Relaxed structures: Bi2Sb2P3I3

In Bi2Sb2P3I3, every I atom was replaced by Cl or Br. Each began in the structure of Bi2Sb2P3I3, and the atoms and the lattice relaxed within its symmetry.

Bi2Sb2P3I3 (Cm), unstable to distortion according to a learned potential, relaxed in PBEsol (VASP):
{"group": "Cm", "cell": {"a": 21.651, "b": 3.881, "c": 7.295, "beta": 95.99}, "sites": [["Bi", "2a", 0.0984, 0.5, 0.9448], ["Bi", "2a", 0.1138, 0, 0.3582], ["I", "2a", 0.2466, 0.5, 0.1423], ["I", "2a", 0.2673, 0, 0.6366], ["I", "2a", 0.4785, 0, 0.5948], ["P", "2a", 0.0091, 0, 0.1328], ["P", "2a", 0.1277, 0, 0.7236], ["P", "2a", 0.3626, 0.5, 0.2568], ["Sb", "2a", 0.3728, 0.5, 0.6186], ["Sb", "2a", 0.4232, 0, 0.0914]]}

Bi2Sb2P3Br3 (Cm), held on the lattice of Bi2Sb2P3I3, relaxed in PBEsol (VASP):
{"group": "Cm", "cell": {"a": 21.648, "b": 3.881, "c": 7.297, "beta": 95.95}, "sites": [["Bi", "2a", 0.3878, 0.5, 0.6457], ["Bi", "2a", 0.4044, 0, 0.0645], ["Br", "2a", 0.0338, 0.5, 0.403], ["Br", "2a", 0.2214, 0.5, 0.3805], ["Br", "2a", 0.2396, 0, 0.8307], ["P", "2a", 0.1364, 0, 0.7381], ["P", "2a", 0.379, 0.5, 0.2846], ["P", "2a", 0.493, 0.5, 0.8708], ["Sb", "2a", 0.077, 0.5, 0.9084], ["Sb", "2a", 0.1275, 0, 0.3737]]}
